Relaxed structures: GaAl2P2As

Biaxial strain was applied to GaAl2P2As in the (0001) plane. Positive strain is tensile. Indices refer to the conventional cell of the ordered crystal (P3m1). The atoms and the rest of the lattice relaxed, so that the only stress is the imposed one.

GaAl2P2As (P3m1), +0.75% biaxial strain in the (0001) plane, relaxed in r2SCAN (VASP):
{"group": "P3m1", "cell": {"a": 3.943, "c": 9.548}, "sites": [["Al", "1a", 0, 0, 0.9995], ["Al", "1c", "2/3", "1/3", 0.6722], ["As", "1b", "1/3", "2/3", 0.5836], ["Ga", "1b", "1/3", "2/3", 0.3267], ["P", "1a", 0, 0, 0.2474], ["P", "1c", "2/3", "1/3", 0.9206]]}

GaAl2P2As (P3m1), +0.75% biaxial strain in the (0001) plane, relaxed in PBEsol (Quantum ESPRESSO):
{"group": "P3m1", "cell": {"a": 3.939, "c": 9.538}, "sites": [["Al", "1a", 0, 0, 0.9995], ["Al", "1c", "2/3", "1/3", 0.6726], ["As", "1b", "1/3", "2/3", 0.5831], ["Ga", "1b", "1/3", "2/3", 0.3261], ["P", "1a", 0, 0, 0.2476], ["P", "1c", "2/3", "1/3", 0.9211]]}

GaAl2P2As (P3m1), +1.5% biaxial strain in the (0001) plane, relaxed in r2SCAN (VASP):
{"group": "P3m1", "cell": {"a": 3.972, "c": 9.515}, "sites": [["Al", "1a", 0, 0, 0.999], ["Al", "1c", "2/3", "1/3", 0.6717], ["As", "1b", "1/3", "2/3", 0.5842], ["Ga", "1b", "1/3", "2/3", 0.3263], ["P", "1a", 0, 0, 0.2477], ["P", "1c", "2/3", "1/3", 0.9211]]}

GaAl2P2As (P3m1), +1.5% biaxial strain in the (0001) plane, relaxed in PBEsol (Quantum ESPRESSO):
{"group": "P3m1", "cell": {"a": 3.968, "c": 9.502}, "sites": [["Al", "1a", 0, 0, 0.9989], ["Al", "1c", "2/3", "1/3", 0.6721], ["As", "1b", "1/3", "2/3", 0.5838], ["Ga", "1b", "1/3", "2/3", 0.3257], ["P", "1a", 0, 0, 0.2479], ["P", "1c", "2/3", "1/3", 0.9216]]}

GaAl2P2As (P3m1), +2.25% biaxial strain in the (0001) plane, relaxed in r2SCAN (VASP):
{"group": "P3m1", "cell": {"a": 4.002, "c": 9.484}, "sites": [["Al", "1a", 0, 0, 0.9985], ["Al", "1c", "2/3", "1/3", 0.6713], ["As", "1b", "1/3", "2/3", 0.5849], ["Ga", "1b", "1/3", "2/3", 0.3259], ["P", "1a", 0, 0, 0.248], ["P", "1c", "2/3", "1/3", 0.9215]]}

GaAl2P2As (P3m1), +2.25% biaxial strain in the (0001) plane, relaxed in PBEsol (Quantum ESPRESSO):
{"group": "P3m1", "cell": {"a": 3.998, "c": 9.467}, "sites": [["Al", "1a", 0, 0, 0.9983], ["Al", "1c", "2/3", "1/3", 0.6716], ["As", "1b", "1/3", "2/3", 0.5845], ["Ga", "1b", "1/3", "2/3", 0.3252], ["P", "1a", 0, 0, 0.2482], ["P", "1c", "2/3", "1/3", 0.9221]]}

GaAl2P2As (P3m1), +2.25% biaxial strain in the (0001) plane, other dimensions held, relaxed in r2SCAN (VASP):
{"group": "P3m1", "cell": {"a": 4.002, "c": 9.582}, "sites": [["Al", "1a", 0, 0, 0.999], ["Al", "1c", "2/3", "1/3", 0.6717], ["As", "1b", "1/3", "2/3", 0.5844], ["Ga", "1b", "1/3", "2/3", 0.3265], ["P", "1a", 0, 0, 0.2475], ["P", "1c", "2/3", "1/3", 0.9209]]}

GaAl2P2As (P3m1), +2.25% biaxial strain in the (0001) plane, other dimensions held, relaxed in PBEsol (Quantum ESPRESSO):
{"group": "P3m1", "cell": {"a": 3.998, "c": 9.575}, "sites": [["Al", "1a", 0, 0, 0.999], ["Al", "1c", "2/3", "1/3", 0.6721], ["As", "1b", "1/3", "2/3", 0.5839], ["Ga", "1b", "1/3", "2/3", 0.3258], ["P", "1a", 0, 0, 0.2477], ["P", "1c", "2/3", "1/3", 0.9214]]}
